Relaxed structures: SrFe2PAs

In SrFe2PAs, a fraction x of the Sr atoms was replaced by Ba. Every composition used one cell of 10 atoms with 2 of these sites, and the atoms and the lattice relaxed.

SrFe2PAs (I4mm), relaxed in r2SCAN-L (VASP):
{"group": "I4mm", "cell": {"a": 3.854, "c": 11.636}, "sites": [["As", "2a", 0, 0, 0.6503], ["Fe", "4b", 0, 0.5, 0.2601], ["P", "2a", 0, 0, 0.3484], ["Sr", "2a", 0, 0, 0.9999]]}

SrFe2PAs (I4mm), relaxed in HISS+SOC (our DFT code):
{"group": "I4mm", "cell": {"a": 3.83, "c": 11.452}, "sites": [["As", "2a", 0, 0, 0.6501], ["Fe", "4b", 0, 0.5, 0.2625], ["P", "2a", 0, 0, 0.3382], ["Sr", "2a", 0, 0, 0.0056]]}

BaSrFe4P2As2 (Amm2), relaxed in PBEsol (our DFT code):
{"group": "Amm2", "cell": {"a": 5.415, "b": 5.415, "c": 11.843}, "sites": [["As", "2a", 0, 0, 0.3463], ["As", "2b", 0.5, 0, 0.8467], ["Ba", "2a", 0, 0, 0.9993], ["Fe", "8f", 0.2505, 0.2497, 0.7402], ["P", "2a", 0, 0, 0.6539], ["P", "2b", 0.5, 0, 0.154], ["Sr", "2b", 0.5, 0, 0.5014]]}

BaSrFe4P2As2 (Amm2), relaxed in r2SCAN-L (VASP):
{"group": "Amm2", "cell": {"a": 5.452, "b": 5.453, "c": 12.145}, "sites": [["As", "2a", 0, 0, 0.3454], ["As", "2b", 0.5, 0, 0.8457], ["Ba", "2a", 0, 0, 0.9994], ["Fe", "8f", 0.2505, 0.2497, 0.7401], ["P", "2a", 0, 0, 0.6546], ["P", "2b", 0.5, 0, 0.1547], ["Sr", "2b", 0.5, 0, 0.502]]}

BaSrFe4P2As2 (Amm2), relaxed in HSE06 (our DFT code):
{"group": "Amm2", "cell": {"a": 5.479, "b": 5.479, "c": 11.704}, "sites": [["As", "2a", 0, 0, 0.3425], ["As", "2b", 0.5, 0, 0.8422], ["Ba", "2a", 0, 0, 0.9974], ["Fe", "8f", 0.2505, 0.2499, 0.7397], ["P", "2a", 0, 0, 0.6617], ["P", "2b", 0.5, 0, 0.1618], ["Sr", "2b", 0.5, 0, 0.4978]]}

BaSrFe4P2As2 (Amm2), relaxed in HISS+SOC (our DFT code):
{"group": "Amm2", "cell": {"a": 5.432, "b": 5.439, "c": 11.918}, "sites": [["As", "2a", 0, 0, 0.3483], ["As", "2b", 0.5, 0, 0.843], ["Ba", "2a", 0, 0, 0.997], ["Fe", "8f", 0.2496, 0.2499, 0.238], ["P", "2a", 0, 0, 0.6655], ["P", "2b", 0.5, 0, 0.1659], ["Sr", "2b", 0.5, 0, 0.4903]]}

BaFe2PAs (Fmm2), relaxed in r2SCAN (our DFT code):
{"group": "Fmm2", "cell": {"a": 5.437, "b": 5.438, "c": 12.573}, "sites": [["As", "4a", 0, 0, 0.3411], ["Ba", "4a", 0, 0, 0], ["Fe", "8b", 0.25, 0.25, 0.2405], ["P", "4a", 0, 0, 0.6591]]}

BaFe2PAs (started in Fmm2), relaxed in PBEsol (our DFT code):
{"group": "I4mm", "cell": {"a": 3.826, "c": 12.273}, "sites": [["As", "2a", 0, 0, 0.6568], ["Ba", "2a", 0, 0, 0.9996], ["Fe", "4b", 0, 0.5, 0.2595], ["P", "2a", 0, 0, 0.3434]]}

BaFe2PAs (Fmm2), relaxed in r2SCAN-L (VASP):
{"group": "Fmm2", "cell": {"a": 5.458, "b": 5.458, "c": 12.539}, "sites": [["As", "4a", 0, 0, 0.3424], ["Ba", "4a", 0, 0, 0.0005], ["Fe", "8b", 0.25, 0.25, 0.2404], ["P", "4a", 0, 0, 0.6573]]}

BaFe2PAs (started in Fmm2), relaxed in HISS+SOC (our DFT code):
{"group": "I4mm", "cell": {"a": 3.864, "c": 12.179}, "sites": [["As", "2a", 0, 0, 0.6588], ["Ba", "2a", 0, 0, 0.0065], ["Fe", "4b", 0, 0.5, 0.2614], ["P", "2a", 0, 0, 0.3309]]}
